Relaxed structures: K2TaNbO6

In K2TaNbO6, every K atom was replaced by Rb or Cs. Each began in the structure of K2TaNbO6, and the atoms and the lattice relaxed within its symmetry.

K2TaNbO6 (R3m), relaxed in PBEsol (VASP):
{"group": "R3m", "cell": {"a": 5.646, "c": 13.842}, "sites": [["K", "3a", 0, 0, 0.4913], ["K", "3a", 0, 0, 0.9912], ["Nb", "3a", 0, 0, 0.7444], ["O", "9b", 0.0004, 0.5002, 0.487], ["O", "9b", 0.1668, 0.3335, 0.3205], ["Ta", "3a", 0, 0, 0.2442]]}

K2TaNbO6 (R3m), relaxed in LDA (ABINIT):
{"group": "R3m", "cell": {"a": 5.582, "c": 13.676}, "sites": [["K", "3a", 0, 0, 0.0091], ["K", "3a", 0, 0, 0.5091], ["Nb", "3a", 0, 0, 0.2572], ["O", "9b", 0.0012, 0.5006, 0.5121], ["O", "9b", 0.1667, 0.3335, 0.3458], ["Ta", "3a", 0, 0, 0.7573]]}

Rb2TaNbO6 (R3m), relaxed in LDA (ABINIT):
{"group": "R3m", "cell": {"a": 5.647, "c": 13.846}, "sites": [["Nb", "3a", 0, 0, 0.7456], ["O", "9b", 0.0009, 0.5004, 0.4869], ["O", "9b", 0.0023, 0.5012, 0.9866], ["Rb", "3a", 0, 0, 0.491], ["Rb", "3a", 0, 0, 0.991], ["Ta", "3a", 0, 0, 0.2454]]}

Rb2TaNbO6 (R3m), relaxed in r2SCAN (VASP):
{"group": "R3m", "cell": {"a": 5.752, "c": 14.142}, "sites": [["Nb", "3a", 0, 0, 0.7494], ["O", "9b", 0.0054, 0.5027, 0.9852], ["O", "9b", 0.0054, 0.5027, 0.4852], ["Rb", "3a", 0, 0, 0.4919], ["Rb", "3a", 0, 0, 0.9919], ["Ta", "3a", 0, 0, 0.2489]]}

Cs2TaNbO6 (R3m), unstable to distortion according to a learned potential, relaxed in LDA (ABINIT):
{"group": "R3m", "cell": {"a": 5.806, "c": 14.261}, "sites": [["Cs", "3a", 0, 0, 0.4924], ["Cs", "3a", 0, 0, 0.9925], ["Nb", "3a", 0, 0, 0.7511], ["O", "9b", 0.0099, 0.505, 0.4847], ["O", "9b", 0.0115, 0.5058, 0.9842], ["Ta", "3a", 0, 0, 0.2507]]}

Cs2TaNbO6 (R3m), unstable to distortion according to a learned potential, relaxed in r2SCAN (VASP):
{"group": "R3m", "cell": {"a": 5.962, "c": 14.706}, "sites": [["Cs", "3a", 0, 0, 0.0064], ["Cs", "3a", 0, 0, 0.5066], ["Nb", "3a", 0, 0, 0.2452], ["O", "9b", 0.1753, 0.3506, 0.8503], ["O", "9b", 0.1753, 0.3506, 0.3505], ["Ta", "3a", 0, 0, 0.746]]}

Rb2TaNbO6 (R3m), held on the lattice of K2TaNbO6, relaxed in PBEsol (VASP):
{"group": "R3m", "cell": {"a": 5.646, "c": 13.842}, "sites": [["Nb", "3a", 0, 0, 0.2654], ["O", "9b", 0.0003, 0.5001, 0.5088], ["O", "9b", 0.0008, 0.5004, 0.0087], ["Rb", "3a", 0, 0, 0.0117], ["Rb", "3a", 0, 0, 0.5117], ["Ta", "3a", 0, 0, 0.7651]]}

Rb2TaNbO6 (R3m), held on the lattice of K2TaNbO6, relaxed in r2SCAN (VASP):
{"group": "R3m", "cell": {"a": 5.664, "c": 13.9}, "sites": [["Nb", "3a", 0, 0, 0.267], ["O", "9b", 0.0016, 0.5008, 0.5081], ["O", "9b", 0.0017, 0.5009, 0.0081], ["Rb", "3a", 0, 0, 0.0121], ["Rb", "3a", 0, 0, 0.5121], ["Ta", "3a", 0, 0, 0.7667]]}
